Crystal record: NiFeF5 (C2/c)

The starting structure is that of MgCuF5 (C2/c), with Cu replaced by Fe, and Mg replaced by Ni.

Method
VASP relaxed the atoms and the lattice in PBE+U, with PBE PAW potentials (F, Fe_pv, Ni_pv), a 520 eV cutoff, Gaussian smearing of 0.05 eV, U = 5.3 eV on Fe d, U = 6.2 eV on Ni d and 5×5×4 k-points along the computed cell's own vectors. r2SCAN was run once at that geometry, with no U, from the same starting spins. The spins are collinear and spin–orbit coupling is left out, so no moment has an orbital part. An atom's moment is the part within a sphere round it, so the atoms' moments needn't add up to the cell's. In a test, such moments on V to Ni lay typically 0.2 to 0.4 μB from measured ordered moments. In a test, a search of spin orders like the one below ended with antiparallel spins for three in four known antiferromagnets, and with parallel ones for seven in eight ferromagnets.

Computing times, on virtual CPUs of a shared Intel Xeon server
Method | k-points | Work | Runs | Total CPU time
PBE+U (VASP) | 5×5×4 | 1 cell of 14 atoms, relaxed | 20 | 19 h
r2SCAN (VASP) | 5×5×4 | 1 cell of 14 atoms, fixed geometry | 1 | 61 min
A total includes any relaxation, mostly from another method's geometry, and further runs for band edges, spin states, other properties or references, whose cells and meshes can differ.

A machine-learned potential finds that the relaxed structure, once disturbed, distorts and gains about 9 meV per atom or more. The PBE+U formation energy is against the pure elements, each relaxed by the same method but with no U on Fe or Ni. It includes the fitted corrections of Wang et al. (2021) that the Materials Project uses: −0.462 eV for each F, −2.256 eV for each Fe and −2.541 eV for each Ni. In a test on known compounds, such values lay typically 0.05 eV per atom from measured enthalpies, and over 0.18 in one case of ten. It doesn't show whether the crystal is stable against other compounds.

Structure
The crystal is monoclinic (C2/c). Its 14-atom cell in fractional coordinates:
a, b, c = 5.314, 5.314, 7.514 Å; α, β, γ = 111.09°, 111.09°, 72.51°
F 0.8936 0.1064 0.25
F 0.1064 0.8936 0.75
F 0.2829 0.2135 0.135
F 0.7865 0.7171 0.365
F 0.3207 0.7188 0.455
F 0.2812 0.6793 0.045
F 0.6793 0.2812 0.545
F 0.7188 0.3207 0.955
F 0.2135 0.2829 0.635
F 0.7171 0.7865 0.865
Fe 0 0 0.5
Fe 0 0 0
Ni 0.4846 0.5154 0.75
Ni 0.5154 0.4846 0.25

Spin moments in μB, in the same order of atoms:
PBE+U: 0.11 0.11 0.07 0.07 0.05 0.05 0.05 0.05 0.07 0.07 4.43 4.43 −1.83 −1.83
r2SCAN: 0.13 0.13 0.08 0.08 0.05 0.05 0.05 0.05 0.08 0.08 4.27 4.27 −1.72 −1.72

Results
Net spin moment of the 14-atom cell: PBE+U gives 6.00 μB, r2SCAN gives 6.00 μB
Formation energy: PBE+U gives −2.461 eV/atom
Volume: PBE+U gives 12.93 Å³ per atom

In PBE+U the state given has antiparallel spins that don't cancel, and a gap at the computed k-points. Its spins started with sizes of 5 μB on Fe and 1 μB on Ni. The crystal was first relaxed from a start with parallel spins, and two other patterns of signs were then tried at that geometry. The lower lay 42 meV per atom of Fe or Ni below the first state, so it was relaxed in its turn and is the one given. The first had parallel spins, with a net moment of 14.00 μB for this cell. An order that wasn't tried may lie lower. The relaxation kept the symmetry of the atoms and their starting spins. Any distortions of under 0.02 Å were then averaged out.